Relaxed structures: CuInS2

In CuInS2, one In atom in 8 was replaced by Cr or Pd. All runs used one cell of 32 atoms, in which the atoms and the lattice relaxed.

Cr substituting for In in CuInS2 (P-4m2), 1 in 8, spin-polarized, relaxed in r2SCAN (our DFT code):
{"group": "I-42m", "cell": {"a": 11.011, "c": 11.013}, "sites": [["Cr", "2a", 0, 0, 0], ["Cu", "16j", 0.0021, 0.2473, 0.7498], ["In", "2b", 0, 0, 0.5], ["In", "4c", 0, 0.5, 0], ["In", "8i", 0.2435, 0.2435, 0.9979], ["S", "8i", 0.1151, 0.1151, 0.8634], ["S", "8i", 0.1274, 0.1274, 0.3638], ["S", "16j", 0.1248, 0.3738, 0.1394]]}

Cr substituting for In in CuInS2 (P-4m2), 1 in 8, spin-polarized, relaxed in PBEsol (our DFT code):
{"group": "I-42m", "cell": {"a": 10.953, "c": 10.862}, "sites": [["Cr", "2a", 0, 0, 0], ["Cu", "16j", 0.0024, 0.2467, 0.7521], ["In", "2b", 0, 0, 0.5], ["In", "4c", 0, 0.5, 0], ["In", "8i", 0.2452, 0.2452, 0.9982], ["S", "8i", 0.114, 0.114, 0.8663], ["S", "8i", 0.1267, 0.1267, 0.3601], ["S", "16j", 0.1256, 0.3744, 0.6424]]}

Cr substituting for In in CuInS2 (P-4m2), 1 in 8, spin-polarized, relaxed in SOGGA (VASP):
{"group": "I-42m", "cell": {"a": 10.914, "c": 10.816}, "sites": [["Cr", "2a", 0, 0, 0], ["Cu", "16j", 0.0025, 0.2467, 0.7519], ["In", "2b", 0, 0, 0.5], ["In", "4c", 0, 0.5, 0], ["In", "8i", 0.2449, 0.2449, 0.9981], ["S", "8i", 0.1138, 0.1138, 0.8659], ["S", "8i", 0.1268, 0.1268, 0.3602], ["S", "16j", 0.1256, 0.3743, 0.1424]]}

Cr substituting for In in CuInS2 (P-4m2), 1 in 8, spin-polarized, relaxed in r2SCAN+rVV10 (our DFT code):
{"group": "I-42m", "cell": {"a": 10.964, "c": 10.962}, "sites": [["Cr", "2a", 0, 0, 0], ["Cu", "16j", 0.0022, 0.2473, 0.7495], ["In", "2b", 0, 0, 0.5], ["In", "4c", 0, 0.5, 0], ["In", "8i", 0.2432, 0.2432, 0.9978], ["S", "8i", 0.1148, 0.1148, 0.8632], ["S", "8i", 0.1276, 0.1276, 0.3636], ["S", "16j", 0.1247, 0.3737, 0.1399]]}

Pd substituting for In in CuInS2 (P-4m2), 1 in 8, spin-polarized, relaxed in r2SCAN (our DFT code):
{"group": "I-42m", "cell": {"a": 11.059, "c": 10.943}, "sites": [["Cu", "16j", 0.0046, 0.247, 0.7514], ["In", "2b", 0, 0, 0.5], ["In", "4c", 0, 0.5, 0], ["In", "8i", 0.2449, 0.2449, 0.9967], ["Pd", "2a", 0, 0, 0], ["S", "8i", 0.1191, 0.1191, 0.8624], ["S", "8i", 0.126, 0.126, 0.362], ["S", "16j", 0.1247, 0.3737, 0.1396]]}

Pd substituting for In in CuInS2 (P-4m2), 1 in 8, spin-polarized, relaxed in PBEsol (our DFT code) (doubtful):
{"group": "I-42m", "cell": {"a": 10.919, "c": 10.947}, "sites": [["Cu", "16j", 0.0041, 0.2469, 0.749], ["In", "2b", 0, 0, 0.5], ["In", "4c", 0, 0.5, 0], ["In", "8i", 0.2418, 0.2418, 0.9964], ["Pd", "2a", 0, 0, 0], ["S", "8i", 0.1155, 0.1155, 0.8595], ["S", "8i", 0.1274, 0.1274, 0.3618], ["S", "16j", 0.124, 0.3726, 0.1415]]}

Pd substituting for In in CuInS2 (P-4m2), 1 in 8, spin-polarized, relaxed in SOGGA (VASP) (doubtful):
{"group": "I-42m", "cell": {"a": 10.907, "c": 10.852}, "sites": [["Cu", "16j", 0.0042, 0.247, 0.7499], ["In", "2b", 0, 0, 0.5], ["In", "4c", 0, 0.5, 0], ["In", "8i", 0.243, 0.243, 0.9963], ["Pd", "2a", 0, 0, 0], ["S", "8i", 0.1163, 0.1163, 0.8607], ["S", "8i", 0.1268, 0.1268, 0.3608], ["S", "16j", 0.1244, 0.3729, 0.1417]]}

Pd substituting for In in CuInS2 (P-4m2), 1 in 8, spin-polarized, relaxed in r2SCAN+rVV10 (our DFT code):
{"group": "I-42m", "cell": {"a": 11.012, "c": 10.895}, "sites": [["Cu", "16j", 0.0044, 0.2471, 0.751], ["In", "2b", 0, 0, 0.5], ["In", "4c", 0, 0.5, 0], ["In", "8i", 0.2444, 0.2444, 0.9967], ["Pd", "2a", 0, 0, 0], ["S", "8i", 0.1187, 0.1187, 0.8618], ["S", "8i", 0.1263, 0.1263, 0.3619], ["S", "16j", 0.1246, 0.3735, 0.14]]}
